Relaxed structures: GeN2

In GeN2, one Ge atom in 8 was replaced by Na, Ta or Re. All runs used one cell of 24 atoms, in which the atoms and the lattice relaxed.

Na substituting for Ge in GeN2 (Pa-3), 1 in 8, relaxed in r2SCAN:
{"group": "R-3", "cell": {"a": 6.719, "c": 16.421}, "sites": [["Ge", "3b", 0, 0, 0.5], ["Ge", "9d", 0, 0.5, 0.5], ["Ge", "9e", 0, 0.5, 0], ["N", "6c", 0, 0, 0.2049], ["N", "6c", 0, 0, 0.2936], ["N", "18f", 0.037, 0.4171, 0.7403], ["N", "18f", 0.0604, 0.4553, 0.2349], ["Na", "3a", 0, 0, 0]]}

Na substituting for Ge in GeN2 (Pa-3), 1 in 8, relaxed in PBEsol:
{"group": "R-3", "cell": {"a": 6.732, "c": 16.439}, "sites": [["Ge", "3b", 0, 0, 0.5], ["Ge", "9d", 0, 0.5, 0.5], ["Ge", "9e", 0, 0.5, 0], ["N", "6c", 0, 0, 0.2056], ["N", "6c", 0, 0, 0.2931], ["N", "18f", 0.0367, 0.418, 0.7404], ["N", "18f", 0.0602, 0.456, 0.235], ["Na", "3a", 0, 0, 0]]}

Ta substituting for Ge in GeN2 (Pa-3), 1 in 8, spin-polarized, relaxed in r2SCAN:
24
Lattice="4.7359 0.0134 -4.7364 4.7306 -4.7418 0.008 -0.0042 -4.7379 -4.7272" pbc="T T T"
Ta 9.447 -9.461 -9.442
Ge 7.083 -7.09 -9.445
N 6.67 -7.511 -7.498
N 5.157 -5.161 -7.442
Ge 7.08 -9.468 -7.073
Ge 4.715 -7.097 -7.077
Ge 9.451 -7.092 -7.077
Ge 7.085 -4.722 -7.082
N 7.513 -6.669 -6.657
N 4.291 -4.304 -6.642
N 5.134 -6.649 -5.141
N 1.988 -4.276 -5.143
N 6.65 -4.299 -5.133
N 5.147 -1.991 -5.148
Ge 7.082 -7.099 -4.709
Ge 4.717 -4.728 -4.714
N 4.287 -7.464 -4.277
N 2.786 -5.158 -4.293
N 7.445 -5.182 -4.281
N 4.3 -2.808 -4.285
N 5.144 -5.152 -2.784
N 1.922 -2.788 -2.769
N 4.278 -4.295 -1.986
N 2.764 -1.946 -1.927

Ta substituting for Ge in GeN2 (Pa-3), 1 in 8, spin-polarized, relaxed in PBEsol:
24
Lattice="4.7465 0 -4.7467 4.7465 -4.7464 0 0.004 -4.7424 -4.7427" pbc="T T T"
Ta 9.483 -9.483 -9.475
Ge 7.11 -7.111 -9.475
N 6.698 -7.523 -7.513
N 5.166 -5.161 -7.468
Ge 7.11 -9.484 -7.101
Ge 4.736 -7.111 -7.101
Ge 9.481 -7.113 -7.103
Ge 7.108 -4.74 -7.103
N 7.528 -6.692 -6.683
N 4.311 -4.323 -6.664
N 5.151 -6.674 -5.154
N 1.997 -4.308 -5.151
N 5.156 -2.002 -5.161
N 6.669 -4.316 -5.147
Ge 7.108 -7.113 -4.73
Ge 4.734 -4.74 -4.73
N 4.313 -7.477 -4.298
N 2.8 -5.164 -4.313
N 7.472 -5.171 -4.308
N 4.317 -2.805 -4.306
N 5.158 -5.157 -2.796
N 1.941 -2.787 -2.777
N 4.303 -4.318 -1.993
N 2.771 -1.956 -1.946

Re substituting for Ge in GeN2 (Pa-3), 1 in 8, spin-polarized, relaxed in r2SCAN:
{"group": "R-3", "cell": {"a": 6.683, "c": 16.314}, "sites": [["Ge", "3b", 0, 0, 0.5], ["Ge", "9d", 0, 0.5, 0.5], ["Ge", "9e", 0, 0.5, 0], ["N", "6c", 0, 0, 0.2048], ["N", "6c", 0, 0, 0.2941], ["N", "18f", 0.0463, 0.2708, 0.568], ["N", "18f", 0.0489, 0.28, 0.0696], ["Re", "3a", 0, 0, 0]]}

Re substituting for Ge in GeN2 (Pa-3), 1 in 8, spin-polarized, relaxed in PBEsol (doubtful):
{"group": "R-3", "cell": {"a": 6.68, "c": 16.348}, "sites": [["Ge", "3b", 0, 0, 0.5], ["Ge", "9d", 0, 0.5, 0.5], ["Ge", "9e", 0, 0.5, 0], ["N", "6c", 0, 0, 0.2057], ["N", "6c", 0, 0, 0.2935], ["N", "18f", 0.0468, 0.2713, 0.5681], ["N", "18f", 0.052, 0.2771, 0.0695], ["Re", "3a", 0, 0, 0]]}
